Relaxed structures: FePd

In FePd, every Pd atom was replaced by Co, Ni or Pt. Each began in the structure of FePd, and the atoms and the lattice relaxed within its symmetry.

FeNi (P-6m2), spin-polarized, relaxed in PBE (GPAW):
{"group": "P-6m2", "cell": {"a": 2.519, "c": 4.136}, "sites": [["Fe", "1f", "2/3", "1/3", 0.5], ["Ni", "1c", "1/3", "2/3", 0]]}

FePt (P-6m2), spin-polarized, relaxed in PBE (GPAW):
{"group": "P-6m2", "cell": {"a": 2.73, "c": 4.375}, "sites": [["Fe", "1f", "2/3", "1/3", 0.5], ["Pt", "1c", "1/3", "2/3", 0]]}

FeCo (P-6m2), held on the lattice of FePd, spin-polarized, relaxed in PBE (GPAW):
{"group": "P-6m2", "cell": {"a": 2.725, "c": 4.336}, "sites": [["Co", "1c", "1/3", "2/3", 0], ["Fe", "1f", "2/3", "1/3", 0.5]]}
